Relaxed structures: CsVN2

In CsVN2, every V atom was replaced by P, As or Ta. Each began in the structure of CsVN2, and the atoms and the lattice relaxed within its symmetry.

CsVN2 (Fd-3m), relaxed in LDA (VASP):
{"group": "Fd-3m", "origin": 2, "cell": {"a": 8.221}, "sites": [["Cs", "8a", 0.125, 0.125, 0.125], ["N", "16d", 0, 0, 0.5], ["V", "8b", 0.125, 0.125, 0.625]]}

CsVN2 (Fd-3m), relaxed in LAK (VASP):
{"group": "Fd-3m", "origin": 2, "cell": {"a": 8.416}, "sites": [["Cs", "8a", 0.125, 0.125, 0.125], ["N", "16d", 0, 0, 0.5], ["V", "8b", 0.125, 0.125, 0.625]]}

CsVN2 (Fd-3m), relaxed in N12-SX (VASP):
{"group": "Fd-3m", "origin": 2, "cell": {"a": 8.286}, "sites": [["Cs", "8a", 0.125, 0.125, 0.125], ["N", "16d", 0, 0, 0.5], ["V", "8b", 0.125, 0.125, 0.625]]}

CsVN2 (Fd-3m), relaxed in optB88-vdW (SIESTA):
{"group": "Fd-3m", "origin": 2, "cell": {"a": 8.377}, "sites": [["Cs", "8a", 0.125, 0.125, 0.125], ["N", "16d", 0, 0, 0.5], ["V", "8b", 0.125, 0.125, 0.625]]}

CsPN2 (Fd-3m), relaxed in LDA (VASP):
{"group": "Fd-3m", "origin": 2, "cell": {"a": 7.555}, "sites": [["Cs", "8a", 0.125, 0.125, 0.125], ["N", "16d", 0, 0, 0.5], ["P", "8b", 0.125, 0.125, 0.625]]}

CsPN2 (Fd-3m), relaxed in LAK (VASP):
{"group": "Fd-3m", "origin": 2, "cell": {"a": 7.656}, "sites": [["Cs", "8a", 0.125, 0.125, 0.125], ["N", "16d", 0, 0, 0.5], ["P", "8b", 0.125, 0.125, 0.625]]}

CsPN2 (Fd-3m), relaxed in N12-SX (VASP):
{"group": "Fd-3m", "origin": 2, "cell": {"a": 7.581}, "sites": [["Cs", "8a", 0.125, 0.125, 0.125], ["N", "16d", 0, 0, 0.5], ["P", "8b", 0.125, 0.125, 0.625]]}

CsAsN2 (Fd-3m), unstable to distortion according to a learned potential, relaxed in PBEsol (our DFT code) (doubtful: two programs disagree under PBEsol):
{"group": "Fd-3m", "origin": 2, "cell": {"a": 8.122}, "sites": [["As", "8b", 0.125, 0.125, 0.625], ["Cs", "8a", 0.125, 0.125, 0.125], ["N", "16d", 0, 0, 0.5]]}

CsAsN2 (Fd-3m), unstable to distortion according to a learned potential, relaxed in r2SCAN (our DFT code) (doubtful: two programs disagree under PBEsol):
{"group": "Fd-3m", "origin": 2, "cell": {"a": 8.12}, "sites": [["As", "8b", 0.125, 0.125, 0.625], ["Cs", "8a", 0.125, 0.125, 0.125], ["N", "16d", 0, 0, 0.5]]}

CsAsN2 (Fd-3m), unstable to distortion according to a learned potential, relaxed in LDA (VASP):
{"group": "Fd-3m", "origin": 2, "cell": {"a": 8.083}, "sites": [["As", "8b", 0.125, 0.125, 0.625], ["Cs", "8a", 0.125, 0.125, 0.125], ["N", "16d", 0, 0, 0.5]]}

CsAsN2 (Fd-3m), unstable to distortion according to a learned potential, relaxed in LAK (VASP):
{"group": "Fd-3m", "origin": 2, "cell": {"a": 8.184}, "sites": [["As", "8b", 0.125, 0.125, 0.625], ["Cs", "8a", 0.125, 0.125, 0.125], ["N", "16d", 0, 0, 0.5]]}

CsAsN2 (Fd-3m), unstable to distortion according to a learned potential, relaxed in N12-SX (VASP):
{"group": "Fd-3m", "origin": 2, "cell": {"a": 8.144}, "sites": [["As", "8b", 0.125, 0.125, 0.625], ["Cs", "8a", 0.125, 0.125, 0.125], ["N", "16d", 0, 0, 0.5]]}

CsTaN2 (Fd-3m), unstable to distortion according to a learned potential, relaxed in PBEsol (our DFT code):
{"group": "Fd-3m", "origin": 2, "cell": {"a": 8.864}, "sites": [["Cs", "8a", 0.125, 0.125, 0.125], ["N", "16d", 0, 0, 0.5], ["Ta", "8b", 0.125, 0.125, 0.625]]}

CsTaN2 (Fd-3m), unstable to distortion according to a learned potential, relaxed in r2SCAN (our DFT code):
{"group": "Fd-3m", "origin": 2, "cell": {"a": 8.885}, "sites": [["Cs", "8a", 0.125, 0.125, 0.125], ["N", "16d", 0, 0, 0.5], ["Ta", "8b", 0.125, 0.125, 0.625]]}

CsTaN2 (Fd-3m), unstable to distortion according to a learned potential, relaxed in LAK (VASP):
{"group": "Fd-3m", "origin": 2, "cell": {"a": 8.941}, "sites": [["Cs", "8a", 0.125, 0.125, 0.125], ["N", "16d", 0, 0, 0.5], ["Ta", "8b", 0.125, 0.125, 0.625]]}

CsTaN2 (Fd-3m), unstable to distortion according to a learned potential, relaxed in N12-SX (VASP):
{"group": "Fd-3m", "origin": 2, "cell": {"a": 8.916}, "sites": [["Cs", "8a", 0.125, 0.125, 0.125], ["N", "16d", 0, 0, 0.5], ["Ta", "8b", 0.125, 0.125, 0.625]]}

CsTaN2 (Fd-3m), unstable to distortion according to a learned potential, relaxed in optB88-vdW (SIESTA):
{"group": "Fd-3m", "origin": 2, "cell": {"a": 8.932}, "sites": [["Cs", "8a", 0.125, 0.125, 0.125], ["N", "16d", 0, 0, 0.5], ["Ta", "8b", 0.125, 0.125, 0.625]]}

CsTaN2 (Fd-3m), held on the lattice of CsVN2, relaxed in HSE06 (our DFT code):
{"group": "Fd-3m", "origin": 2, "cell": {"a": 8.273}, "sites": [["Cs", "8a", 0.125, 0.125, 0.125], ["N", "16d", 0, 0, 0.5], ["Ta", "8b", 0.125, 0.125, 0.625]]}

CsTaN2 (Fd-3m), held on the lattice of CsVN2, relaxed in PBEsol (our DFT code):
{"group": "Fd-3m", "origin": 2, "cell": {"a": 8.281}, "sites": [["Cs", "8a", 0.125, 0.125, 0.125], ["N", "16d", 0, 0, 0.5], ["Ta", "8b", 0.125, 0.125, 0.625]]}

CsTaN2 (Fd-3m), held on the lattice of CsVN2, relaxed in r2SCAN (our DFT code):
{"group": "Fd-3m", "origin": 2, "cell": {"a": 8.317}, "sites": [["Cs", "8a", 0.125, 0.125, 0.125], ["N", "16d", 0, 0, 0.5], ["Ta", "8b", 0.125, 0.125, 0.625]]}

CsTaN2 (Fd-3m), held on the lattice of CsVN2, relaxed in LDA (VASP):
{"group": "Fd-3m", "origin": 2, "cell": {"a": 8.221}, "sites": [["Cs", "8a", 0.125, 0.125, 0.125], ["N", "16d", 0, 0, 0.5], ["Ta", "8b", 0.125, 0.125, 0.625]]}

CsTaN2 (Fd-3m), held on the lattice of CsVN2, relaxed in LAK (VASP):
{"group": "Fd-3m", "origin": 2, "cell": {"a": 8.416}, "sites": [["Cs", "8a", 0.125, 0.125, 0.125], ["N", "16d", 0, 0, 0.5], ["Ta", "8b", 0.125, 0.125, 0.625]]}

CsTaN2 (Fd-3m), held on the lattice of CsVN2, relaxed in N12-SX (VASP):
{"group": "Fd-3m", "origin": 2, "cell": {"a": 8.286}, "sites": [["Cs", "8a", 0.125, 0.125, 0.125], ["N", "16d", 0, 0, 0.5], ["Ta", "8b", 0.125, 0.125, 0.625]]}
